Relaxed structures: Nb3Pt

In Nb3Pt, one Pt atom in 8 was replaced by Al, Mn or Zn. All runs used one cell of 32 atoms, in which the atoms and the lattice relaxed.

Al substituting for Pt in Nb3Pt (Pm-3n), 1 in 8, relaxed in r2SCAN:
{"group": "Im-3", "cell": {"a": 10.343}, "sites": [["Al", "2a", 0, 0, 0], ["Nb", "24g", 0, 0.1278, 0.2447], ["Nb", "24g", 0, 0.3764, 0.2523], ["Pt", "6b", 0, 0, 0.5], ["Pt", "8c", 0.25, 0.25, 0.25]]}

Al substituting for Pt in Nb3Pt (Pm-3n), 1 in 8, relaxed in PBEsol:
{"group": "Im-3", "cell": {"a": 10.265}, "sites": [["Al", "2a", 0, 0, 0], ["Nb", "24g", 0, 0.1275, 0.2459], ["Nb", "24g", 0, 0.3759, 0.252], ["Pt", "6b", 0, 0, 0.5], ["Pt", "8c", 0.25, 0.25, 0.25]]}

Al substituting for Pt in Nb3Pt (Pm-3n), 1 in 8, relaxed in HSE06:
{"group": "Im-3", "cell": {"a": 10.306}, "sites": [["Al", "2a", 0, 0, 0], ["Nb", "24g", 0, 0.1284, 0.2432], ["Nb", "24g", 0, 0.3771, 0.2526], ["Pt", "6b", 0, 0, 0.5], ["Pt", "8c", 0.25, 0.25, 0.25]]}

Mn substituting for Pt in Nb3Pt (Pm-3n), 1 in 8, relaxed in r2SCAN:
{"group": "Im-3", "cell": {"a": 10.32}, "sites": [["Mn", "2a", 0, 0, 0], ["Nb", "24g", 0, 0.1242, 0.2446], ["Nb", "24g", 0, 0.3752, 0.2514], ["Pt", "6b", 0, 0, 0.5], ["Pt", "8c", 0.25, 0.25, 0.25]]}

Mn substituting for Pt in Nb3Pt (Pm-3n), 1 in 8, relaxed in PBEsol:
{"group": "Im-3", "cell": {"a": 10.243}, "sites": [["Mn", "2a", 0, 0, 0], ["Nb", "24g", 0, 0.124, 0.2451], ["Nb", "24g", 0, 0.3752, 0.2512], ["Pt", "6b", 0, 0, 0.5], ["Pt", "8c", 0.25, 0.25, 0.25]]}

Mn substituting for Pt in Nb3Pt (Pm-3n), 1 in 8, relaxed in HSE06:
{"group": "Im-3", "cell": {"a": 10.281}, "sites": [["Mn", "2a", 0, 0, 0], ["Nb", "24g", 0, 0.125, 0.2436], ["Nb", "24g", 0, 0.3752, 0.2518], ["Pt", "6b", 0, 0, 0.5], ["Pt", "8c", 0.25, 0.25, 0.25]]}

Zn substituting for Pt in Nb3Pt (Pm-3n), 1 in 8, relaxed in r2SCAN:
{"group": "Im-3", "cell": {"a": 10.337}, "sites": [["Nb", "24g", 0, 0.127, 0.2455], ["Nb", "24g", 0, 0.3759, 0.2524], ["Pt", "6b", 0, 0, 0.5], ["Pt", "8c", 0.25, 0.25, 0.25], ["Zn", "2a", 0, 0, 0]]}

Zn substituting for Pt in Nb3Pt (Pm-3n), 1 in 8, relaxed in PBEsol:
{"group": "Im-3", "cell": {"a": 10.259}, "sites": [["Nb", "24g", 0, 0.1268, 0.2464], ["Nb", "24g", 0, 0.3755, 0.2521], ["Pt", "6b", 0, 0, 0.5], ["Pt", "8c", 0.25, 0.25, 0.25], ["Zn", "2a", 0, 0, 0]]}

Zn substituting for Pt in Nb3Pt (Pm-3n), 1 in 8, relaxed in HSE06:
{"group": "Im-3", "cell": {"a": 10.301}, "sites": [["Nb", "24g", 0, 0.1276, 0.2441], ["Nb", "24g", 0, 0.3765, 0.2526], ["Pt", "6b", 0, 0, 0.5], ["Pt", "8c", 0.25, 0.25, 0.25], ["Zn", "2a", 0, 0, 0]]}
